Relaxed structures: BaWO4

In BaWO4, one W atom in 4 was replaced by Pd or Pt. All runs used one cell of 24 atoms, in which the atoms and the lattice relaxed.

BaWO4 (C2/c), relaxed in r2SCAN+SOC:
{"group": "C2/c", "cell": {"a": 7.978, "b": 12.685, "c": 5.641, "beta": 134.97}, "sites": [["Ba", "4e", 0, 0.1251, 0.25], ["O", "8f", 0.1246, 0.2965, 0.6443], ["O", "8f", 0.2304, 0.4536, 0.1053], ["W", "4e", 0, 0.3752, 0.75]]}

Pd substituting for W in BaWO4 (C2/c), 1 in 4, relaxed in HSE06:
24
Lattice="0.0263 -6.4027 3.9858 -0.0263 -6.4027 -3.9858 7.972 0 -0.0527" pbc="T T T"
O 5.399 -7.004 -3.607
W 2.97 -4.809 -3.009
O 0.541 -7.004 -2.412
O 3.425 -5.8 -1.608
O 2.387 -9.005 -1.469
O 6.387 -2.567 -1.493
W 0.991 -8.004 -1.012
Ba 4.975 -8.003 -1.009
W 4.975 -1.601 -1.02
O 7.551 -8.97 -0.593
O 3.579 -2.602 -0.563
O 6.559 -5.788 -0.481
O 1.47 -7.035 0.396
O 4.395 -10.218 0.521
O 0.444 -3.805 0.584
Ba 6.982 -11.169 0.95
Ba 2.996 -4.837 0.977
Pd 6.982 -4.795 0.95
O 1.597 -10.218 1.432
O 5.548 -3.805 1.369
O 4.523 -7.035 1.557
O 7.405 -5.788 2.381
Ba 1.017 -8.003 2.963
O 2.567 -5.8 3.561

Pd substituting for W in BaWO4 (C2/c), 1 in 4, relaxed in PBEsol:
24
Lattice="0.0259 -6.3086 3.9525 -0.0259 -6.3086 -3.9525 7.9054 0 -0.0525" pbc="T T T"
O 5.336 -6.875 -3.555
W 2.945 -4.738 -2.984
O 0.554 -6.875 -2.413
O 3.38 -5.737 -1.568
O 6.364 -2.549 -1.469
O 2.391 -8.896 -1.439
W 0.98 -7.887 -1
Ba 4.935 -7.886 -1.009
W 4.936 -1.578 -1.016
O 7.458 -8.858 -0.599
O 3.525 -2.587 -0.577
O 6.54 -5.739 -0.513
O 1.444 -6.915 0.424
O 4.385 -10.044 0.533
O 0.476 -3.711 0.617
Ba 6.924 -11.008 0.942
Pd 6.924 -4.725 0.942
Ba 2.971 -4.764 0.968
O 5.466 -3.711 1.32
O 1.557 -10.044 1.404
O 4.498 -6.915 1.513
O 7.308 -5.739 2.397
Ba 1.007 -7.886 2.946
O 2.562 -5.737 3.505

Pd substituting for W in BaWO4 (C2/c), 1 in 4, relaxed in r2SCAN:
24
Lattice="0.0239 -6.3732 3.9788 -0.0239 -6.3732 -3.9788 7.9617 0 -0.0572" pbc="T T T"
O 5.386 -6.958 -3.593
W 2.968 -4.785 -3.006
O 0.55 -6.958 -2.418
O 3.413 -5.783 -1.596
O 2.392 -8.973 -1.461
O 6.39 -2.568 -1.482
W 0.988 -7.966 -1.01
Ba 4.968 -7.965 -1.014
W 4.971 -1.593 -1.022
O 7.531 -8.941 -0.607
O 3.567 -2.6 -0.571
O 6.573 -5.789 -0.502
O 1.46 -6.994 0.407
O 4.399 -10.157 0.528
O 0.462 -3.768 0.589
Ba 6.972 -11.12 0.945
Pd 6.972 -4.772 0.945
Ba 2.992 -4.812 0.973
O 1.585 -10.157 1.418
O 5.522 -3.768 1.357
O 4.523 -6.994 1.54
O 7.372 -5.789 2.392
Ba 1.015 -7.965 2.96
O 2.57 -5.783 3.543

Pd substituting for W in BaWO4 (C2/c), 1 in 4, relaxed in r2SCAN+SOC:
24
Lattice="0.0254 -6.3753 3.9788 -0.0254 -6.3753 -3.9788 7.9597 0 -0.0543" pbc="T T T"
O 5.384 -6.961 -3.593
W 2.966 -4.787 -3.004
O 0.548 -6.961 -2.415
O 3.411 -5.784 -1.597
O 2.391 -8.976 -1.46
O 6.388 -2.568 -1.481
W 0.987 -7.97 -1.01
Ba 4.966 -7.969 -1.013
W 4.97 -1.594 -1.02
O 7.529 -8.943 -0.603
O 3.566 -2.6 -0.57
O 6.561 -5.787 -0.499
O 1.458 -6.997 0.405
O 4.397 -10.162 0.529
O 0.462 -3.768 0.593
Ba 6.971 -11.124 0.947
Pd 6.971 -4.774 0.947
Ba 2.991 -4.814 0.974
O 1.585 -10.162 1.42
O 5.521 -3.768 1.356
O 4.524 -6.997 1.543
O 7.382 -5.787 2.394
Ba 1.016 -7.969 2.962
O 2.571 -5.784 3.545

Pt substituting for W in BaWO4 (C2/c), 1 in 4, relaxed in HSE06:
24
Lattice="0.0243 -6.3866 3.9961 -0.0243 -6.3866 -3.9961 7.9995 0 -0.0568" pbc="T T T"
O 5.412 -6.986 -3.614
W 2.982 -4.794 -3.018
O 0.551 -6.986 -2.423
O 3.419 -5.787 -1.612
O 2.395 -8.98 -1.467
O 6.411 -2.572 -1.469
W 0.992 -7.984 -1.02
Ba 4.983 -7.983 -1.018
W 4.996 -1.598 -1.02
O 7.576 -8.959 -0.629
O 3.593 -2.593 -0.574
O 6.546 -5.761 -0.507
O 1.448 -7.012 0.394
O 4.41 -10.185 0.54
O 0.474 -3.815 0.546
Ba 7.006 -11.143 0.949
Pt 7.006 -4.777 0.949
Ba 3.006 -4.825 0.978
O 1.601 -10.185 1.416
O 5.538 -3.815 1.41
O 4.564 -7.012 1.561
O 7.465 -5.761 2.406
Ba 1.029 -7.983 2.973
O 2.593 -5.787 3.568

Pt substituting for W in BaWO4 (C2/c), 1 in 4, relaxed in PBEsol:
24
Lattice="0.0238 -6.2925 3.963 -0.0238 -6.2925 -3.963 7.9334 0 -0.0571" pbc="T T T"
O 5.348 -6.858 -3.558
W 2.957 -4.724 -2.994
O 0.566 -6.858 -2.429
O 3.369 -5.725 -1.572
O 2.403 -8.87 -1.439
O 6.386 -2.554 -1.437
W 0.985 -7.867 -1.013
Ba 4.942 -7.864 -1.013
W 4.953 -1.574 -1.011
O 7.486 -8.846 -0.644
O 3.535 -2.578 -0.585
O 6.512 -5.699 -0.538
O 1.419 -6.892 0.419
O 4.401 -10.012 0.556
O 0.505 -3.735 0.561
Ba 6.948 -10.977 0.941
Pt 6.948 -4.706 0.941
Ba 2.981 -4.755 0.969
O 1.561 -10.012 1.382
O 5.457 -3.735 1.378
O 4.543 -6.892 1.519
O 7.384 -5.699 2.42
Ba 1.019 -7.864 2.951
O 2.592 -5.725 3.511

Pt substituting for W in BaWO4 (C2/c), 1 in 4, relaxed in r2SCAN:
24
Lattice="0.0235 -6.3573 3.9897 -0.0235 -6.3573 -3.9897 7.9882 0 -0.0584" pbc="T T T"
O 5.396 -6.94 -3.597
W 2.978 -4.772 -3.014
O 0.56 -6.94 -2.431
O 3.401 -5.771 -1.599
O 2.401 -8.949 -1.459
O 6.414 -2.572 -1.451
W 0.99 -7.948 -1.022
Ba 4.974 -7.946 -1.019
W 4.99 -1.591 -1.017
O 7.554 -8.93 -0.646
O 3.578 -2.592 -0.579
O 6.542 -5.749 -0.523
O 1.434 -6.972 0.403
O 0.49 -3.784 0.547
O 4.414 -10.126 0.552
Ba 6.996 -11.091 0.946
Pt 6.996 -4.753 0.946
Ba 3.001 -4.804 0.976
O 1.589 -10.126 1.399
O 5.513 -3.784 1.404
O 4.569 -6.972 1.548
O 7.449 -5.749 2.415
Ba 1.029 -7.946 2.97
O 2.602 -5.771 3.55

Pt substituting for W in BaWO4 (C2/c), 1 in 4, relaxed in r2SCAN+SOC:
24
Lattice="0.0247 -6.3576 3.9908 -0.0247 -6.3576 -3.9908 7.9857 0 -0.0559" pbc="T T T"
O 5.393 -6.941 -3.599
W 2.976 -4.77 -3.014
O 0.559 -6.941 -2.43
O 3.398 -5.77 -1.6
O 2.399 -8.949 -1.458
O 6.411 -2.57 -1.451
W 0.989 -7.947 -1.021
Ba 4.971 -7.945 -1.019
W 4.988 -1.59 -1.017
O 7.551 -8.928 -0.642
O 3.578 -2.592 -0.579
O 6.531 -5.748 -0.525
O 1.431 -6.97 0.403
O 0.487 -3.789 0.541
O 4.413 -10.126 0.554
Ba 6.994 -11.092 0.949
Pt 6.994 -4.762 0.949
Ba 3.001 -4.802 0.977
O 1.588 -10.126 1.399
O 5.514 -3.789 1.413
O 4.57 -6.97 1.551
O 7.457 -5.748 2.422
Ba 1.03 -7.945 2.973
O 2.604 -5.77 3.553
